Relaxed structures: Cu2HgGeS4

In Cu2HgGeS4, every Hg atom was replaced by Zn or Cd. Each began in the structure of Cu2HgGeS4, and the atoms and the lattice relaxed within its symmetry.

Cu2ZnGeS4 (Ama2), relaxed in r2SCAN (VASP):
{"group": "Ama2", "cell": {"a": 7.715, "b": 7.476, "c": 10.465}, "sites": [["Cu", "4a", 0, 0, 0.507], ["Cu", "4b", 0.25, 0.2635, 0.2534], ["Ge", "4a", 0, 0, 0.9955], ["S", "4b", 0.25, 0.0036, 0.1262], ["S", "4b", 0.25, 0.4927, 0.1157], ["S", "8c", 0.0031, 0.2483, 0.3757], ["Zn", "4b", 0.25, 0.2215, 0.7508]]}

Cu2ZnGeS4 (Ama2), relaxed in PBEsol (Quantum ESPRESSO):
{"group": "Ama2", "cell": {"a": 7.658, "b": 7.422, "c": 10.378}, "sites": [["Cu", "4a", 0, 0, 0.507], ["Cu", "4b", 0.25, 0.2623, 0.2535], ["Ge", "4a", 0, 0, 0.9945], ["S", "4b", 0.25, 0.0057, 0.1282], ["S", "4b", 0.25, 0.493, 0.1165], ["S", "8c", 0.0043, 0.2435, 0.3747], ["Zn", "4b", 0.25, 0.2255, 0.751]]}

Cu2CdGeS4 (Ama2), relaxed in PBEsol (Quantum ESPRESSO):
{"group": "Ama2", "cell": {"a": 7.97, "b": 7.54, "c": 10.451}, "sites": [["Cd", "4b", 0.25, 0.2255, 0.7528], ["Cu", "4a", 0, 0, 0.5059], ["Cu", "4b", 0.25, 0.2688, 0.2543], ["Ge", "4a", 0, 0, 0.0017], ["S", "4b", 0.25, 0.0196, 0.122], ["S", "4b", 0.25, 0.4784, 0.1037], ["S", "8c", 0.0195, 0.249, 0.3797]]}
